Relaxed structures: Mg2Zn3O5

In Mg2Zn3O5, a fraction x of the Mg atoms was replaced by Cd. Every composition used one cell of 10 atoms with 2 of these sites, and the atoms and the lattice relaxed.

MgCdZn3O5 (Cm), relaxed in PBEsol (VASP):
{"group": "Cm", "cell": {"a": 17.213, "b": 3.283, "c": 4.631, "beta": 105.6}, "sites": [["Cd", "2a", 0.3004, 0.5, 0.793], ["Mg", "2a", 0.1946, 0, 0.1991], ["O", "2a", 0.0006, 0.5, 0.24], ["O", "2a", 0.1003, 0, 0.8425], ["O", "2a", 0.1895, 0.5, 0.4263], ["O", "2a", 0.2993, 0, 0.1048], ["O", "2a", 0.4105, 0.5, 0.6457], ["Zn", "2a", 0.0039, 0, 0.001], ["Zn", "2a", 0.0961, 0.5, 0.5965], ["Zn", "2a", 0.405, 0, 0.4011]]}

Cd2Zn3O5 (Imm2), relaxed in PBEsol (VASP):
{"group": "Imm2", "cell": {"a": 3.336, "b": 17.187, "c": 4.673}, "sites": [["Cd", "4d", 0, 0.1949, 0.9869], ["O", "2b", 0, 0.5, 0.7345], ["O", "4d", 0, 0.0887, 0.7304], ["O", "4d", 0, 0.31, 0.7915], ["Zn", "2a", 0, 0, 0.0003], ["Zn", "4d", 0, 0.4089, 0.9989]]}
